Computed properties of La2AgCu (Fm-3m)

The starting structure is a calculated one from the Alexandria database (agm002668061).

Method
The geometry is from r2SCAN (our DFT code, 500 eV cutoff) under symmetry constraints. Values from the hybrid HSE06 (our DFT code) and PBEsol (our DFT code) follow a separate relaxation.

Computing times, on virtual CPUs of a shared AMD EPYC server
Method | k-points | One run
r2SCAN (our DFT code) | 8×8×8 | 25 s on 1 CPU
r2SCAN (VASP) | 8×8×8 | not given
PBEsol (our DFT code) | 8×8×8 | 14 s on 1 CPU
r2SCAN+SOC (our DFT code) | 8×8×8 | 38 s on 1 CPU
HSE06 (our DFT code) | 7×7×7 | 32 s on 4 CPUs
One run is the wall time to compute the 4-atom cell from scratch, at fixed geometry with those k-points, plus any analysis of its bands, orbitals and charges, which differs between methods.

HSE06 tends to make a metal's bands too wide and its moments too large, so a GGA is often nearer to measurement. The density of states is a broadened average over interpolated bands, and can be 20% or more from the value at the Fermi level itself.

Structure
data_La2AgCu
_symmetry_space_group_name_H-M 'Fm-3m'
_symmetry_Int_Tables_number 225
_cell_length_a 7.478
_cell_length_b 7.478
_cell_length_c 7.478
_cell_angle_alpha 90
_cell_angle_beta 90
_cell_angle_gamma 90
loop_
_atom_site_label
_atom_site_fract_x
_atom_site_fract_y
_atom_site_fract_z
Cu1 0 0 0
Ag1 0 0 0.5
La1 0.25 0.25 0.25

Properties
Property | Method and value
Formation energy (eV/atom) | r2SCAN gives −0.173, HSE06 gives −0.193, PBEsol gives −0.130
Volume per atom (Å³) | r2SCAN gives 26.14, HSE06 gives 26.85, PBEsol gives 24.89
Bulk modulus (GPa) | HSE06 gives 51, PBEsol gives 59
Density of states at E_F (states/eV per atom) | r2SCAN gives 0.82, HSE06 gives 0.71, PBEsol gives 1.06
Shear modulus (GPa) | HSE06 gives 20
Debye temperature from elasticity (K) | HSE06 gives 187

It has no band gap in r2SCAN. It has none in HSE06 either. WC in the program GPAW has no result, as it didn't converge within the allowed steps.

Stability
At 0 K, PBEsol finds no imaginary vibration at the zone centre, though the machine-learned potential MACE-MPA-0 finds a vibration that is very soft or unstable.